Relaxed structures: TiRuSi

In TiRuSi, one Ti atom in 8 was replaced by Nb or Hf. All runs used one cell of 24 atoms, in which the atoms and the lattice relaxed.

TiRuSi (Pnma), relaxed in r2SCAN+SOC:
{"group": "Pnma", "cell": {"a": 6.121, "b": 3.973, "c": 7.117}, "sites": [["Ru", "4c", 0.1631, 0.25, 0.5558], ["Si", "4c", 0.2224, 0.75, 0.3794], ["Ti", "4c", 0.009, 0.25, 0.1918]]}

Nb substituting for Ti in TiRuSi (Pnma), 1 in 8, relaxed in r2SCAN:
24
Lattice="-6.1394 3.9303 -0.0024 6.1394 3.9303 0.0024 -0.0028 -3.9303 -7.1876" pbc="T T T"
Ru -2.083 0.983 -6.79
Ru 4.041 0.983 -6.746
Si -4.427 0.983 -6.296
Si 1.674 0.983 -6.314
Ti -0.085 -1.006 -5.819
Ti -0.085 2.971 -5.819
Ti 2.986 2.927 -4.967
Ti -3.153 2.968 -4.97
Si -1.36 0.983 -4.515
Si 4.77 0.983 -4.448
Ru 0.992 0.983 -4.012
Ru 0.99 4.913 -4.01
Ru -0.997 -0.973 -3.174
Ru -0.997 2.938 -3.174
Si 1.364 2.937 -2.719
Si -4.775 2.958 -2.721
Nb -2.957 0.983 -2.278
Ti 3.157 0.983 -2.232
Ti 0.07 4.913 -1.369
Ti 0.115 0.983 -1.339
Si -1.699 2.941 -0.86
Si 4.441 2.954 -0.857
Ru 2.062 2.945 -0.409
Ru -4.077 2.951 -0.411

Nb substituting for Ti in TiRuSi (Pnma), 1 in 8, relaxed in PBEsol:
24
Lattice="-6.0704 3.9085 -0.0033 6.0704 3.9085 0.0033 -0.0039 -3.9085 -7.1927" pbc="T T T"
Ru -2.061 0.977 -6.803
Ru 3.994 0.977 -6.761
Si -4.39 0.977 -6.287
Si 1.636 0.977 -6.302
Ti -0.102 -1.006 -5.839
Ti -0.102 2.96 -5.839
Ti 2.933 2.911 -4.954
Ti -3.138 2.952 -4.957
Si -1.357 0.977 -4.537
Si 4.698 0.977 -4.465
Ru 0.98 0.977 -4.005
Ru 0.975 4.886 -4.006
Ru -0.992 -0.967 -3.185
Ru -0.992 2.921 -3.185
Si -4.708 2.94 -2.713
Si 1.363 2.923 -2.71
Nb -2.9 0.977 -2.294
Ti 3.142 0.977 -2.248
Ti 0.095 4.886 -1.352
Ti 0.138 0.977 -1.32
Si -1.663 2.926 -0.872
Si 4.407 2.937 -0.869
Ru -4.036 2.932 -0.406
Ru 2.034 2.931 -0.403

Nb substituting for Ti in TiRuSi (Pnma), 1 in 8, relaxed in HSE06:
24
Lattice="-6.1252 3.9468 -0.0048 6.1252 3.9468 0.0048 -0.0057 -3.9468 -7.0997" pbc="T T T"
Ru -2.076 0.987 -6.718
Ru 4.033 0.987 -6.664
Si -4.414 0.987 -6.237
Si 1.682 0.987 -6.243
Ti -0.056 -1.003 -5.732
Ti -0.056 2.976 -5.732
Ti 3.015 2.945 -4.928
Ti -3.11 2.975 -4.933
Si -1.352 0.987 -4.442
Si 4.775 0.987 -4.383
Ru 0.994 0.987 -3.952
Ru 0.995 4.933 -3.947
Ru -0.994 -0.98 -3.142
Ru -0.994 2.953 -3.142
Si 1.348 2.947 -2.691
Si -4.777 2.973 -2.696
Nb -2.996 0.987 -2.23
Ti 3.115 0.987 -2.184
Ti 0.066 0.987 -1.353
Ti 0.028 4.933 -1.371
Si -1.706 2.952 -0.843
Si 4.419 2.968 -0.838
Ru -4.067 2.961 -0.4
Ru 2.059 2.959 -0.395

Hf substituting for Ti in TiRuSi (Pnma), 1 in 8, relaxed in r2SCAN:
24
Lattice="-6.1664 3.9877 -0.0097 6.1664 3.9877 0.0097 -0.0119 -3.9877 -7.127" pbc="T T T"
Ru -2.108 0.997 -6.739
Ru 4.076 0.997 -6.693
Si 1.708 0.997 -6.282
Si -4.449 0.997 -6.247
Ti -0.037 -1.013 -5.743
Ti -0.037 3.006 -5.743
Ti -3.127 3.005 -4.951
Ti 3.04 2.976 -4.942
Si -1.355 0.997 -4.477
Si 4.775 0.997 -4.399
Ru 0.978 0.997 -3.981
Ru 0.958 4.985 -3.969
Ru -1.026 -0.992 -3.175
Ru -1.026 2.986 -3.175
Si -4.833 3.01 -2.728
Si 1.333 2.972 -2.718
Hf -3.015 0.997 -2.216
Ti 3.124 0.997 -2.186
Ti 0.034 4.985 -1.378
Ti 0.086 0.997 -1.337
Si -1.691 3 -0.829
Si 4.475 2.982 -0.82
Ru -4.095 3.011 -0.403
Ru 2.071 2.97 -0.393

Hf substituting for Ti in TiRuSi (Pnma), 1 in 8, relaxed in PBEsol:
24
Lattice="-6.0838 3.9463 -0.0145 6.0838 3.9463 0.0145 -0.0172 -3.9463 -7.1745" pbc="T T T"
Ru -2.088 0.987 -6.792
Ru 4.018 0.987 -6.747
Si -4.408 0.987 -6.261
Si 1.669 0.987 -6.296
Ti -0.074 -1.002 -5.812
Ti -0.074 2.975 -5.812
Ti -3.127 2.974 -4.958
Ti 2.956 2.945 -4.944
Si -1.355 0.987 -4.538
Si 4.693 0.987 -4.46
Ru 0.958 0.987 -4.001
Ru 0.94 4.933 -3.983
Ru -1.032 -0.985 -3.204
Ru -1.032 2.958 -3.204
Si 1.321 2.938 -2.717
Si -4.763 2.981 -2.731
Hf -2.936 0.987 -2.255
Ti 3.135 0.987 -2.235
Ti 0.138 0.987 -1.306
Ti 0.084 4.933 -1.348
Si -1.649 2.972 -0.853
Si 4.435 2.948 -0.839
Ru 2.034 2.94 -0.392
Ru -4.05 2.98 -0.407

Hf substituting for Ti in TiRuSi (Pnma), 1 in 8, relaxed in r2SCAN+SOC:
24
Lattice="-6.1651 3.9856 -0.0101 6.1651 3.9856 0.0101 -0.0123 -3.9856 -7.1306" pbc="T T T"
Ru -2.107 0.996 -6.742
Ru 4.076 0.996 -6.697
Si 1.707 0.996 -6.284
Si -4.449 0.996 -6.25
Ti -0.04 -1.012 -5.749
Ti -0.04 3.005 -5.749
Ti -3.13 3.004 -4.951
Ti 3.035 2.975 -4.941
Si -1.355 0.996 -4.479
Si 4.773 0.996 -4.402
Ru 0.978 0.996 -3.982
Ru 0.958 4.982 -3.971
Ru -1.026 -0.991 -3.177
Ru -1.026 2.984 -3.177
Si -4.832 3.008 -2.728
Si 1.333 2.971 -2.718
Hf -3.013 0.996 -2.219
Ti 3.125 0.996 -2.189
Ti 0.036 4.982 -1.376
Ti 0.087 0.996 -1.335
Si -1.691 2.998 -0.831
Si 4.474 2.98 -0.821
Ru -4.094 3.009 -0.404
Ru 2.071 2.969 -0.394

Hf substituting for Ti in TiRuSi (Pnma), 1 in 8, relaxed in HSE06:
24
Lattice="-6.1532 3.997 -0.0084 6.1532 3.997 0.0084 -0.0104 -3.997 -7.0635" pbc="T T T"
Ru -2.094 0.999 -6.698
Ru 4.073 0.999 -6.648
Si -4.422 0.999 -6.186
Si 1.718 0.999 -6.221
Ti -0.007 -1.016 -5.686
Ti -0.007 3.015 -5.686
Ti -3.087 3.014 -4.914
Ti 3.067 2.982 -4.905
Si -1.334 0.999 -4.439
Si 4.778 0.999 -4.361
Ru 0.986 0.999 -3.925
Ru 0.956 4.996 -3.923
Ru -1.023 -0.993 -3.164
Ru -1.023 2.992 -3.164
Si -4.835 3.014 -2.699
Si 1.318 2.982 -2.691
Hf -3.034 0.999 -2.197
Ti 3.081 0.999 -2.16
Ti 0.001 4.996 -1.374
Ti 0.05 0.999 -1.331
Si -1.704 3.006 -0.825
Si 4.449 2.989 -0.817
Ru -4.092 3.019 -0.379
Ru 2.061 2.976 -0.37
